CaAg2ZrTe4 (Cmm2)

This crystal was modelled from BaAg2ZrTe4 (Cmm2; itself made from DyAgTe2 by substitution) by replacing Ba by Ca.

Method
We optimised the atoms and lattice with plane-wave PBE, keeping the symmetry. For comparison we relaxed it with the machine-learned potential SevenNet-l3i5.

Computing times, on virtual CPUs of a shared Intel Xeon (Granite Rapids) server
Method | k-points | One run
PBE | 4×4×5 | 63 s on 1 CPU
SevenNet-l3i5 | n/a | under 1 s on 1 CPU
One run is the wall time to compute the 8-atom cell from scratch, at fixed geometry with those k-points, plus any analysis of its bands, orbitals and charges, which differs between methods.

The cell's proportions changed by 38% as it relaxed. Spin-orbit coupling is left out of the properties listed below, though the crystal holds Te.

Structure
data_CaAg2ZrTe4
_symmetry_space_group_name_H-M 'Cmm2'
_symmetry_Int_Tables_number 35
_cell_length_a 9.63
_cell_length_b 9.993
_cell_length_c 4.818
_cell_angle_alpha 90
_cell_angle_beta 90
_cell_angle_gamma 90
loop_
_atom_site_label
_atom_site_fract_x
_atom_site_fract_y
_atom_site_fract_z
Zr1 0 0 0.8547
Ag1 0.25 0.25 0.9909
Te1 0 0.1923 0.2895
Te2 0.2853 0 0.6969
Ca1 0 0.5 0.1906

Zr has 6 Te at 2.84 to 3.33 Å.

Properties
Method | Band gap (eV) | Formation energy (eV/atom) | Volume per atom (Å³) | Harmonic-mean electron mass (m_e)
PBE | 0.30 | −0.719 | 28.98 | 0.505
SevenNet-l3i5 | n/a | −0.740 | 29.13 | n/a

In PBE the gap is direct; the valence edge is mainly Te p; the conduction edge is mainly Zr d.

Stability
At 0 K, SevenNet-l3i5 finds a vibration that is very soft or unstable.